Tetragonal Pd5InGe from first principles

This crystal was derived from Pd5SnGe (P4/mmm) by replacing Sn by In.

We optimised the atoms and lattice with plane-wave r2SCAN in our DFT code, keeping the symmetry. For comparison we relaxed it with PBEsol (our DFT code) and the machine-learned potential MACE-MPA-0.

Computing times, on virtual CPUs of a shared AMD EPYC server
Method | k-points | One run
r2SCAN (our DFT code) | 10×10×6 | 56 s on 1 CPU
PBEsol (our DFT code) | 10×10×6 | 45 s on 1 CPU
SCAN (GPAW) | 10×10×6 | not given
HSE06 (our DFT code) | 8×8×5 | 45 s on 6 CPUs
MACE-MPA-0 | n/a | under 1 s on 1 CPU
One run is the wall time to compute the 7-atom cell from scratch, at fixed geometry with those k-points, plus any analysis of its bands, orbitals and charges, which differs between methods.

The resistivity is only the part that phonons cause in a perfect, ordered crystal, by the Boltzmann equation with harmonic phonons and no thermal expansion. In tests, half of 74 compounds measured 1.1 to 2 times r2SCAN's value, or 1.2 to 2.1 times PBEsol's, in part from their defects. A quarter measured more, carbides often several times as much, and a few about a third less than was computed. The mean over directions is the inverse of the mean conductivity, and is near a polycrystal's value. The density of states is a broadened average over interpolated bands, and can be 20% or more from the value at the Fermi level itself.

data_Pd5InGe
_symmetry_space_group_name_H-M 'P4/mmm'
_symmetry_Int_Tables_number 123
_cell_length_a 4.021
_cell_length_b 4.021
_cell_length_c 6.974
_cell_angle_alpha 90
_cell_angle_beta 90
_cell_angle_gamma 90
loop_
_atom_site_label
_atom_site_fract_x
_atom_site_fract_y
_atom_site_fract_z
Ge1 0 0 0.5
Pd1 0 0 0
Pd2 0 0.5 0.2879
In1 0.5 0.5 0

At 0 K, r2SCAN finds no imaginary vibration in a supercell of 126 atoms.

Property | r2SCAN | PBEsol | MACE-MPA-0
Formation energy (eV/atom) | −0.528 | −0.512 | −0.499
Volume per atom (Å³) | 16.11 | 15.79 | 16.57
Resistivity from phonons at 300 K (mean over directions), in μΩ cm | 7.4 | 7.7 | n/a
Bulk modulus (GPa) | n/a | 170 | 137
Density of states at E_F (states/eV per atom) | 0.28 | 0.32 | n/a
Shear modulus (GPa) | n/a | 59 | 49

It has no band gap in r2SCAN. It has none in HSE06 either.